Orthorhombic OsP2 from first principles

OsP2 was modelled from OsB2 (Pmmn) by replacing B by P.

How was it computed?
r2SCAN: meta-GGA DFT (our DFT code), gave the structure
PBEsol: plane-wave DFT (our DFT code), relaxed for itself

Computing times, on virtual CPUs of a shared Intel Xeon (Granite Rapids) server
Method | k-points | One run
r2SCAN (our DFT code) | 11×7×8 | 1.9 min on 1 CPU
r2SCAN (VASP) | 11×7×8 | not given
PBEsol (our DFT code) | 11×7×8 | 47 s on 1 CPU
r2SCAN+rVV10 (VASP) | 11×7×8 | not given
One run is the wall time to compute the 6-atom cell from scratch, at fixed geometry with those k-points, plus any analysis of its bands, orbitals and charges, which differs between methods.

The cell's proportions changed by 37% as it relaxed. The formation energy's elemental references include orthorhombic P. The plasma energy is the unscreened one, from the bands' slopes on the Fermi surface, which was sampled on a fine grid of its own, and not on the k-mesh. It is not the plasmon's energy, which is shifted by transitions between bands. Among metals that have been measured, Drude fits to optical data mostly come within 10% of such values for simple and noble metals. They are up to about 40% lower for transition metals and their compounds, and lower still for strongly correlated ones. The mean over directions is a root mean square. Spin-orbit coupling can matter with Os: in tests on metals with 5d elements, it lowered the plasma energy by 5% typically and 17% at most. The product ρλ of resistivity and mean free path follows from the Fermi surface alone, which was sampled on a fine grid of its own, and not on the k-mesh. It assumes one mean free path λ for all electrons, and gives neither ρ nor λ by itself. The smaller it is, the less resistivity a thin film's or wire's surfaces add. As a guide to real films it is rough: among metals that have been measured, fits to resistivity against thickness match it for some, and are larger for most, at times tenfold. The mean over directions is a harmonic one. Spin-orbit coupling can matter with Os: in tests on W and Pt, it raised ρλ by 10 to 25%.

What does the calculation predict?
Property | r2SCAN | PBEsol
Formation energy (eV/atom) | −0.078 | −0.160
Volume per atom (Å³) | 15.12 | 14.93
Drude plasma energy (mean over directions), in eV | 7.04 | 7.21
Resistivity times mean free path, ρλ (mean over directions), in 10⁻¹⁶ Ω m² | 9.5 | 8.7

It has no band gap in r2SCAN, and the states at the Fermi level are mainly P p and Os d.

What has been measured?
A sample of this composition has been made, with a cell that fits Pnnm (Kjekshus et al., 1977).

What is known of its stability?
At 0 K, PBEsol finds it unstable against strain. The machine-learned potential PET-OMAD-S relaxes the crystal into a higher symmetry, or very nearly so.

Where are the atoms?
data_OsP2
_symmetry_space_group_name_H-M 'Immm'
_symmetry_Int_Tables_number 71
_cell_length_a 3.919
_cell_length_b 4.1
_cell_length_c 5.647
_cell_angle_alpha 90
_cell_angle_beta 90
_cell_angle_gamma 90
loop_
_atom_site_label
_atom_site_fract_x
_atom_site_fract_y
_atom_site_fract_z
P1 0 0.5 0.2417
Os1 0 0 0